Tetragonal Fe3PtCo from first principles

Fe3PtCo was built from Fe3PtNi (P4mm; itself made from Fe3Ni2 by substitution) by replacing Ni by Co.

Method
PBEsol: plane-wave DFT (VASP), gave the structure
MACE-MPA-0: machine-learned potential, relaxed for itself

Computing times, on virtual CPUs of a shared server
Method | k-points | One run
PBEsol (VASP) | 11×11×2 | 2.4 min on 6 CPUs
MACE-MPA-0 | n/a | under 1 s on 1 CPU
One run is the wall time to compute the 10-atom cell from scratch, at fixed geometry with those k-points, plus any analysis of its bands, orbitals and charges, which differs between methods.

The density of states is a broadened average over interpolated bands, and can be 20% or more from the value at the Fermi level itself. The spins were started parallel, and another order may lie lower.

Structure
The crystal is tetragonal (P4mm). Its primitive cell in JSON:
{"lattice_angstrom": [[-2.7554, 0.0, 0.0], [0.0, -2.7554, 0.0], [0.0, 0.0, 15.8118]], "species": ["Fe", "Fe", "Fe", "Fe", "Fe", "Fe", "Co", "Co", "Pt", "Pt"], "fractional": [[0.0, 0.0, 0.9267], [0.0, 0.0, 0.1096], [0.0, 0.0, 0.2903], [0.0, 0.0, 0.4728], [0.0, 0.0, 0.7007], [0.5, 0.5, 0.0186], [0.5, 0.5, 0.2005], [0.5, 0.5, 0.3795], [0.5, 0.5, 0.5854], [0.5, 0.5, 0.8159]]}

Properties
Property | PBEsol | MACE-MPA-0
Formation energy (eV/atom) | −0.069 | −0.087
Spin moment per atom (μB) | 2.04 | n/a
Volume per atom (Å³) | 12.01 | 12.69
Bulk modulus (GPa) | n/a | 199
Density of states at E_F (states/eV per atom) | 0.74 | n/a

It has no band gap in PBEsol, and the states at the Fermi level are mainly Fe d. In Quantum ESPRESSO, PBEsol gives a formation energy of 0.006 eV/atom, a spin moment per atom of 1.72 μB and a density of states at E_F of 1.14 states/eV per atom. The force field EAM has no result, as it relaxes the parent to another structure.

Stability
At 0 K, MACE-MPA-0 finds no imaginary vibration in a supercell of 40 atoms.